Relaxed structures: SnSe2

The crystal structure of SnSe2 was changed from octahedral (1T) to Fd-3m, C2/m or trigonal prismatic (2H). The composition was held, and the atoms and the lattice relaxed within each structure's symmetry.

SnSe2 (P-3m1), relaxed in PBEsol+D3(BJ) (GPAW):
{"group": "P-3m1", "cell": {"a": 3.792, "c": 5.723}, "sites": [["Se", "2d", "1/3", "2/3", 0.2769], ["Sn", "1a", 0, 0, 0]]}

SnSe2 (P-3m1), relaxed in LDA (SIESTA) (doubtful: it relaxed to a cell whose proportions differ from the given one's by over 8%):
{"group": "P-3m1", "cell": {"a": 3.855, "c": 5.793}, "sites": [["Se", "2d", "1/3", "2/3", 0.2745], ["Sn", "1a", 0, 0, 0]]}

SnSe2 (Fd-3m), relaxed in r2SCAN+D3(BJ) (VASP):
{"group": "Fd-3m", "origin": 2, "cell": {"a": 10.841}, "sites": [["Se", "32e", 0.0001, 0.0001, 0.7499], ["Sn", "16c", 0, 0, 0]]}

SnSe2 (Fd-3m), relaxed in rVV10 (VASP):
{"group": "Fd-3m", "origin": 2, "cell": {"a": 11.057}, "sites": [["Se", "32e", 0.0014, 0.0014, 0.7486], ["Sn", "16c", 0, 0, 0]]}

SnSe2 (Fd-3m), relaxed in LDA (SIESTA):
{"group": "Fd-3m", "origin": 2, "cell": {"a": 10.768}, "sites": [["Se", "32e", 0.0028, 0.0028, 0.7472], ["Sn", "16c", 0, 0, 0]]}

SnSe2 (R-3m), relaxed in rVV10 (VASP):
{"group": "R-3m", "cell": {"a": 3.932, "c": 18.591}, "sites": [["Se", "6c", 0, 0, 0.2466], ["Sn", "3a", 0, 0, 0]]}

SnSe2 (R-3m), relaxed in LDA (SIESTA) (doubtful: it relaxed to a cell whose proportions differ from the given one's by over 8%):
{"group": "R-3m", "cell": {"a": 3.849, "c": 17.65}, "sites": [["Se", "6c", 0, 0, 0.2432], ["Sn", "3a", 0, 0, 0]]}

SnSe2 (P63/mmc), relaxed in rVV10 (VASP):
{"group": "P6_3/mmc", "cell": {"a": 3.959, "c": 11.706}, "sites": [["Se", "4f", "1/3", "2/3", 0.5992], ["Sn", "2c", "1/3", "2/3", 0.25]]}

SnSe2 (P63/mmc), relaxed in PBEsol+D3(BJ) (GPAW):
{"group": "P6_3/mmc", "cell": {"a": 3.764, "c": 11.3}, "sites": [["Se", "4f", "1/3", "2/3", 0.597], ["Sn", "2c", "1/3", "2/3", 0.25]]}

SnSe2 (P63/mmc), relaxed in LDA (SIESTA):
{"group": "P6_3/mmc", "cell": {"a": 3.84, "c": 11.44}, "sites": [["Se", "4f", "1/3", "2/3", 0.5976], ["Sn", "2c", "1/3", "2/3", 0.25]]}
